Relaxed structures: Pb2ZrHfO6

Biaxial strain was applied to Pb2ZrHfO6 in the (001) plane. Positive strain is tensile. Indices refer to the conventional cell of the ordered crystal (Pmm2). On the tetragonal axes of the simpler crystal in which Hf and Zr aren't told apart, (001) is of the type {001}. The atoms and the rest of the lattice relaxed, so that the only stress is the imposed one.

Pb2ZrHfO6 (Pmm2), -2% biaxial strain in the (001) plane, relaxed in r2SCAN (VASP):
{"group": "Pmm2", "cell": {"a": 4.042, "b": 8.088, "c": 4.338}, "sites": [["Hf", "1d", 0.5, 0.5, 0.4303], ["O", "1a", 0, 0, 0.5205], ["O", "1b", 0, 0.5, 0.5119], ["O", "1c", 0.5, 0, 0.9745], ["O", "1d", 0.5, 0.5, 0.9774], ["O", "2h", 0.5, 0.252, 0.516], ["Pb", "2g", 0, 0.2515, 0.8722], ["Zr", "1c", 0.5, 0, 0.4285]]}

Pb2ZrHfO6 (Pmm2), -2% biaxial strain in the (001) plane, relaxed in PBEsol (VASP):
{"group": "Pmm2", "cell": {"a": 4.025, "b": 8.054, "c": 4.314}, "sites": [["Hf", "1d", 0.5, 0.5, 0.4303], ["O", "1a", 0, 0, 0.5211], ["O", "1b", 0, 0.5, 0.5124], ["O", "1c", 0.5, 0, 0.972], ["O", "1d", 0.5, 0.5, 0.9739], ["O", "2h", 0.5, 0.2516, 0.5165], ["Pb", "2g", 0, 0.2512, 0.8742], ["Zr", "1c", 0.5, 0, 0.4285]]}

Pb2ZrHfO6 (Pmm2), -1% biaxial strain in the (001) plane, relaxed in r2SCAN (VASP):
{"group": "Pmm2", "cell": {"a": 4.083, "b": 8.17, "c": 4.275}, "sites": [["Hf", "1d", 0.5, 0.5, 0.4372], ["O", "1a", 0, 0, 0.5174], ["O", "1b", 0, 0.5, 0.509], ["O", "1c", 0.5, 0, 0.9734], ["O", "1d", 0.5, 0.5, 0.9754], ["O", "2h", 0.5, 0.2521, 0.5129], ["Pb", "2g", 0, 0.2516, 0.873], ["Zr", "1c", 0.5, 0, 0.4354]]}

Pb2ZrHfO6 (Pmm2), -1% biaxial strain in the (001) plane, relaxed in PBEsol (VASP):
{"group": "Pmm2", "cell": {"a": 4.066, "b": 8.137, "c": 4.255}, "sites": [["Hf", "1d", 0.5, 0.5, 0.4372], ["O", "1a", 0, 0, 0.518], ["O", "1b", 0, 0.5, 0.5093], ["O", "1c", 0.5, 0, 0.9713], ["O", "1d", 0.5, 0.5, 0.9726], ["O", "2h", 0.5, 0.2517, 0.5133], ["Pb", "2g", 0, 0.2513, 0.8747], ["Zr", "1c", 0.5, 0, 0.4352]]}

Pb2ZrHfO6 (Pmm2), +1% biaxial strain in the (001) plane, relaxed in r2SCAN (VASP):
{"group": "Pmm2", "cell": {"a": 4.165, "b": 8.335, "c": 4.189}, "sites": [["Hf", "1d", 0.5, 0.5, 0.4483], ["O", "1a", 0, 0, 0.5124], ["O", "1b", 0, 0.5, 0.5056], ["O", "1c", 0.5, 0, 0.9735], ["O", "1d", 0.5, 0.5, 0.9745], ["O", "2h", 0.5, 0.2524, 0.5088], ["Pb", "2g", 0, 0.2519, 0.8706], ["Zr", "1c", 0.5, 0, 0.4465]]}

Pb2ZrHfO6 (Pmm2), +1% biaxial strain in the (001) plane, relaxed in PBEsol (VASP):
{"group": "Pmm2", "cell": {"a": 4.148, "b": 8.301, "c": 4.175}, "sites": [["Hf", "1d", 0.5, 0.5, 0.4486], ["O", "1a", 0, 0, 0.5129], ["O", "1b", 0, 0.5, 0.5054], ["O", "1c", 0.5, 0, 0.9723], ["O", "1d", 0.5, 0.5, 0.9726], ["O", "2h", 0.5, 0.2519, 0.5089], ["Pb", "2g", 0, 0.2515, 0.8717], ["Zr", "1c", 0.5, 0, 0.4466]]}

Pb2ZrHfO6 (Pmm2), +2% biaxial strain in the (001) plane, relaxed in r2SCAN (VASP):
{"group": "Pmm2", "cell": {"a": 4.207, "b": 8.418, "c": 4.159}, "sites": [["Hf", "1d", 0.5, 0.5, 0.4526], ["O", "1a", 0, 0, 0.511], ["O", "1b", 0, 0.5, 0.505], ["O", "1c", 0.5, 0, 0.9742], ["O", "1d", 0.5, 0.5, 0.9748], ["O", "2h", 0.5, 0.2525, 0.5078], ["Pb", "2g", 0, 0.252, 0.8678], ["Zr", "1c", 0.5, 0, 0.451]]}

Pb2ZrHfO6 (Pmm2), +2% biaxial strain in the (001) plane, relaxed in PBEsol (VASP):
{"group": "Pmm2", "cell": {"a": 4.189, "b": 8.383, "c": 4.146}, "sites": [["Hf", "1d", 0.5, 0.5, 0.453], ["O", "1a", 0, 0, 0.5114], ["O", "1b", 0, 0.5, 0.5047], ["O", "1c", 0.5, 0, 0.9733], ["O", "1d", 0.5, 0.5, 0.9733], ["O", "2h", 0.5, 0.252, 0.5078], ["Pb", "2g", 0, 0.2517, 0.8686], ["Zr", "1c", 0.5, 0, 0.4512]]}

Pb2ZrHfO6 (Pmm2), +2% biaxial strain in the (001) plane, other dimensions held, relaxed in r2SCAN (VASP):
{"group": "Pmm2", "cell": {"a": 4.207, "b": 8.418, "c": 4.227}, "sites": [["Hf", "1d", 0.5, 0.5, 0.4484], ["O", "1a", 0, 0, 0.5135], ["O", "1b", 0, 0.5, 0.5074], ["O", "1c", 0.5, 0, 0.9779], ["O", "1d", 0.5, 0.5, 0.9787], ["O", "2h", 0.5, 0.2526, 0.5102], ["Pb", "2g", 0, 0.2521, 0.8631], ["Zr", "1c", 0.5, 0, 0.4471]]}

Pb2ZrHfO6 (Pmm2), +2% biaxial strain in the (001) plane, other dimensions held, relaxed in PBEsol (VASP):
{"group": "Pmm2", "cell": {"a": 4.189, "b": 8.383, "c": 4.211}, "sites": [["Hf", "1d", 0.5, 0.5, 0.4494], ["O", "1a", 0, 0, 0.5138], ["O", "1b", 0, 0.5, 0.5069], ["O", "1c", 0.5, 0, 0.9766], ["O", "1d", 0.5, 0.5, 0.9766], ["O", "2h", 0.5, 0.2521, 0.5101], ["Pb", "2g", 0, 0.2517, 0.8642], ["Zr", "1c", 0.5, 0, 0.4478]]}
